Relaxed structures: RuNi3Al4

In RuNi3Al4, every Ru atom was replaced by Rh or Ag. Each began in the structure of RuNi3Al4, and the atoms and the lattice relaxed within its symmetry.

RuNi3Al4 (P4/mmm), relaxed in rev-vdW-DF2 (VASP):
{"group": "P4/mmm", "cell": {"a": 5.748, "c": 2.981}, "sites": [["Al", "4j", 0.2468, 0.2468, 0], ["Ni", "1b", 0, 0, 0.5], ["Ni", "2e", 0, 0.5, 0.5], ["Ru", "1d", 0.5, 0.5, 0.5]]}

RuNi3Al4 (P4/mmm), relaxed in rMS-RPBEl (VASP):
{"group": "P4/mmm", "cell": {"a": 5.743, "c": 2.987}, "sites": [["Al", "4j", 0.2469, 0.2469, 0], ["Ni", "1b", 0, 0, 0.5], ["Ni", "2e", 0, 0.5, 0.5], ["Ru", "1d", 0.5, 0.5, 0.5]]}

RuNi3Al4 (P4/mmm), relaxed in r2SCAN+rVV10 (our DFT code):
{"group": "P4/mmm", "cell": {"a": 5.705, "c": 2.967}, "sites": [["Al", "4j", 0.2468, 0.2468, 0], ["Ni", "1b", 0, 0, 0.5], ["Ni", "2e", 0, 0.5, 0.5], ["Ru", "1d", 0.5, 0.5, 0.5]]}

RuNi3Al4 (P4/mmm), relaxed in AM05 (SIESTA):
{"group": "P4/mmm", "cell": {"a": 5.725, "c": 2.962}, "sites": [["Al", "4j", 0.2467, 0.2467, 0], ["Ni", "1b", 0, 0, 0.5], ["Ni", "2e", 0, 0.5, 0.5], ["Ru", "1d", 0.5, 0.5, 0.5]]}

RhNi3Al4 (P4/mmm), relaxed in rev-vdW-DF2 (VASP):
{"group": "P4/mmm", "cell": {"a": 5.83, "c": 2.903}, "sites": [["Al", "4j", 0.2441, 0.2441, 0], ["Ni", "1b", 0, 0, 0.5], ["Ni", "2e", 0, 0.5, 0.5], ["Rh", "1d", 0.5, 0.5, 0.5]]}

RhNi3Al4 (P4/mmm), relaxed in AM05 (SIESTA):
{"group": "P4/mmm", "cell": {"a": 5.799, "c": 2.891}, "sites": [["Al", "4j", 0.244, 0.244, 0], ["Ni", "1b", 0, 0, 0.5], ["Ni", "2e", 0, 0.5, 0.5], ["Rh", "1d", 0.5, 0.5, 0.5]]}

AgNi3Al4 (P4/mmm), relaxed in r2SCAN (our DFT code):
{"group": "P4/mmm", "cell": {"a": 5.897, "c": 2.938}, "sites": [["Ag", "1d", 0.5, 0.5, 0.5], ["Al", "4j", 0.2344, 0.2344, 0], ["Ni", "1b", 0, 0, 0.5], ["Ni", "2e", 0, 0.5, 0.5]]}

AgNi3Al4 (P4/mmm), relaxed in PBEsol (our DFT code):
{"group": "P4/mmm", "cell": {"a": 5.888, "c": 2.934}, "sites": [["Ag", "1d", 0.5, 0.5, 0.5], ["Al", "4j", 0.2349, 0.2349, 0], ["Ni", "1b", 0, 0, 0.5], ["Ni", "2e", 0, 0.5, 0.5]]}

AgNi3Al4 (P4/mmm), relaxed in rev-vdW-DF2 (VASP):
{"group": "P4/mmm", "cell": {"a": 5.92, "c": 2.955}, "sites": [["Ag", "1d", 0.5, 0.5, 0.5], ["Al", "4j", 0.2346, 0.2346, 0], ["Ni", "1b", 0, 0, 0.5], ["Ni", "2e", 0, 0.5, 0.5]]}

AgNi3Al4 (P4/mmm), relaxed in rMS-RPBEl (VASP):
{"group": "P4/mmm", "cell": {"a": 5.932, "c": 2.942}, "sites": [["Ag", "1d", 0.5, 0.5, 0.5], ["Al", "4j", 0.2352, 0.2352, 0], ["Ni", "1b", 0, 0, 0.5], ["Ni", "2e", 0, 0.5, 0.5]]}

AgNi3Al4 (P4/mmm), relaxed in r2SCAN+rVV10 (our DFT code):
{"group": "P4/mmm", "cell": {"a": 5.882, "c": 2.931}, "sites": [["Ag", "1d", 0.5, 0.5, 0.5], ["Al", "4j", 0.2346, 0.2346, 0], ["Ni", "1b", 0, 0, 0.5], ["Ni", "2e", 0, 0.5, 0.5]]}

AgNi3Al4 (P4/mmm), relaxed in HSE06 (our DFT code):
{"group": "P4/mmm", "cell": {"a": 5.97, "c": 2.88}, "sites": [["Ag", "1d", 0.5, 0.5, 0.5], ["Al", "4j", 0.2333, 0.2333, 0], ["Ni", "1b", 0, 0, 0.5], ["Ni", "2e", 0, 0.5, 0.5]]}

AgNi3Al4 (P4/mmm), relaxed in AM05 (SIESTA):
{"group": "P4/mmm", "cell": {"a": 5.899, "c": 2.936}, "sites": [["Ag", "1d", 0.5, 0.5, 0.5], ["Al", "4j", 0.2349, 0.2349, 0], ["Ni", "1b", 0, 0, 0.5], ["Ni", "2e", 0, 0.5, 0.5]]}
